Crystal record: InAlTe3 (Cc)

The starting structure is a calculated one, made by putting other elements into a structure from the Materials Project or the Crystallography Open Database and relaxing it with the learned potential PET-OMat.

Method
HSE06: hybrid DFT (our DFT code), gave the structure
r2SCAN: meta-GGA DFT (our DFT code), relaxed for itself
r2SCAN+SOC: meta-GGA DFT (our DFT code), relaxed for itself

Computing times, on virtual CPUs of a shared AMD EPYC server
Method | k-points | One run
HSE06 (our DFT code) | 4×4×4 | 2.1 min on 4 CPUs
r2SCAN (our DFT code) | 4×4×4 | 2 min on 1 CPU
rMS-RPBEl (VASP) | 4×4×4 | not given
r2SCAN+SOC (our DFT code) | 4×4×4 | 2 min on 4 CPUs
DD-r2SCANH (VASP) | 3×3×2 | not given
One run is the wall time to compute the 10-atom cell from scratch, at fixed geometry with those k-points, plus any analysis of its bands, orbitals and charges, which differs between methods. One run of DD-r2SCANH (VASP) leaves out the run for its permittivity.

Structure
{"space_group": "Cc (No. 9)", "abc_angstrom": [7.468, 13.199, 7.38], "angles": [90, 106.21, 90], "sites": [["Al", "4a", 0.4708, 0.083, 0.9907], ["In", "4a", 0.0014, 0.2488, 0.9985], ["Te", "4a", 0.1312, 0.5713, 0.3626], ["Te", "4a", 0.1173, 0.0776, 0.8545], ["Te", "4a", 0.1038, 0.2438, 0.3974]]}

Al has 4 Te at 2.55 to 2.68 Å; In has 4 Te at 2.74 to 2.85 Å.

Stability
At 0 K, HSE06 finds no imaginary vibration at the zone centre.

Properties
Property | HSE06 | r2SCAN | r2SCAN+SOC
Band gap (eV) | 1.62 | 1.21 | 1.08
Formation energy (eV/atom) | −0.505 | −0.506 | −0.499
Volume per atom (Å³) | 34.93 | 35.01 | 35.05
Harmonic-mean electron mass (m_e) | n/a | 0.270 | 0.274
Harmonic-mean hole mass (m_e) | n/a | n/a | 0.34

In HSE06 the gap is indirect. LDA in the program VASP disagrees on the formation energy, giving −0.320 eV/atom. PBEsol in our DFT code disagrees on the formation energy, giving −0.322 eV/atom.